Crystal record: Mg2HfZrO6 (P4/mmm)

Mg2HfZrO6 was derived from Ca2HfZrO6 (P4/mmm; itself made from SrHfO3 by substitution) by replacing Ca by Mg.

PBE: plane-wave DFT (our DFT code), gave the structure
HSE06@PBE: hybrid DFT (GPAW), at the PBE geometry
MACE-MPA-0: machine-learned potential, relaxed for itself
r2SCAN: meta-GGA DFT (our DFT code), relaxed for itself

Computing times, on virtual CPUs of a shared Intel Xeon (Granite Rapids) server
Method | k-points | One run
PBE (our DFT code) | 8×8×4 | 15 s on 1 CPU
r2SCAN (our DFT code) | 8×8×4 | 45 s on 1 CPU
HSE06@PBE (GPAW) | 5×5×2 | not given
MACE-MPA-0 | n/a | under 1 s on 1 CPU
One run is the wall time to compute the 10-atom cell from scratch, at fixed geometry with those k-points, plus any analysis of its bands, orbitals and charges, which differs between methods.

A machine-learned potential finds that this structure, once disturbed, distorts and gains at least 496 meV per atom. The HSE06@PBE k-mesh misses a band edge, which was reached by a step of 0.09 eV along the PBE bands.

Property | PBE | HSE06@PBE | MACE-MPA-0 | r2SCAN
Band gap (eV) | 0.70 | 2.10 | n/a | 1.44
Formation energy (eV/atom) | −2.515 | n/a | −2.667 | −2.754
Volume per atom (Å³) | 13.73 | n/a | 13.78 | 13.47
Harmonic-mean electron mass (m_e) | 0.233 | n/a | n/a | 0.299
Highest TO phonon at Γ (cm⁻¹) | 835 | n/a | 838 | n/a

In PBE the gap is indirect; the valence edge is mainly O p; the conduction edge is mainly Mg s and O s.

At 0 K, PBE finds it unstable, with imaginary vibration at the zone centre (down to 253i cm⁻¹).

The crystal is tetragonal, P4/mmm (No. 123), with a = 4.095 Å, c = 8.191 Å. Its sites are O 2f (0, 1/2, 0), 2g (0, 0, 0.251), 2e (0, 1/2, 1/2); Mg 2h (1/2, 1/2, 0.251); Zr 1a (0, 0, 0); Hf 1b (0, 0, 1/2). Hf has 6 O at 2.04 to 2.05 Å; Zr has 6 O at 2.05 to 2.06 Å.